Computed properties of Ru2Co3Ga (Cmmm)

Ru2Co3Ga was derived from Fe2Co3Al (Cmmm) by replacing Al by Ga, then replacing Fe by Ru.

Method
Structure relaxed by PBEsol in the program GPAW. Also run on that structure: r2SCAN (GPAW) and r2SCAN-L (VASP). Relaxed separately: the machine-learned potential PET-OMat-S.

Computing times, on virtual CPUs of a shared Intel Xeon server
Method | k-points | One run
PBEsol (GPAW) | 11×11×14 | 13 min on 8 CPUs
r2SCAN (GPAW) | 11×11×14 | 30 min on 8 CPUs
r2SCAN-L (VASP) | 11×11×14 | not given
PET-OMat-S | n/a | under 1 s on 1 CPU
PBEsol+DMFT (w2dynamics) | 14×10×10 | not given
One run is the wall time to compute the 6-atom cell from scratch, at fixed geometry with those k-points, plus any analysis of its bands, orbitals and charges, which differs between methods. DMFT's k-points and times are for primitive cells, which can have fewer atoms, and one run covers its bands and all the iterations of its loop.

r2SCAN-L is an orbital-free form of r2SCAN, which takes the density's Laplacian in place of the kinetic energy density. The density of states is a broadened average over interpolated bands, and can be 20% or more from the value at the Fermi level itself. The spins were started parallel, and another order may lie lower.

Structure
data_Ru2Co3Ga
_symmetry_space_group_name_H-M 'Cmmm'
_symmetry_Int_Tables_number 65
_cell_length_a 4.134
_cell_length_b 12.641
_cell_length_c 2.722
_cell_angle_alpha 90
_cell_angle_beta 90
_cell_angle_gamma 90
loop_
_atom_site_label
_atom_site_fract_x
_atom_site_fract_y
_atom_site_fract_z
Ga1 0 0 0
Ru1 0 0.318 0
Co1 0 0.5 0.5
Co2 0 0.1513 0.5

Stability
At 0 K, PET-OMat-S finds it unstable, with imaginary vibration at the zone centre (down to 29i cm⁻¹). In PBEsol it is unstable against its elements.

Properties
Property | Method and value
Formation energy (eV/atom) | PBEsol gives 0.065, PET-OMat-S gives 0.077
Spin moment per atom (μB) | PBEsol gives 0.52, r2SCAN gives 0.79, r2SCAN-L gives 0.60
Volume per atom (Å³) | PBEsol gives 11.85, PET-OMat-S gives 12.24
Bulk modulus (GPa) | PET-OMat-S gives 208
Density of states at E_F (states/eV per atom) | PBEsol gives 0.98, r2SCAN gives 0.87, r2SCAN-L gives 0.89

It has no band gap in PBEsol, and the states at the Fermi level are mainly Co d and Ru d. Dynamical mean-field theory (PBEsol+DMFT in w2dynamics; U = 7.3 eV and J = 0.88 eV on Co d; U = 4.7 eV and J = 0.62 eV on Ru d) describes the paramagnet at 600 K. Such results depend on U and J. The paramagnet is a Fermi liquid. It has a mass enhancement of 1.8 and no large unscreened d moment.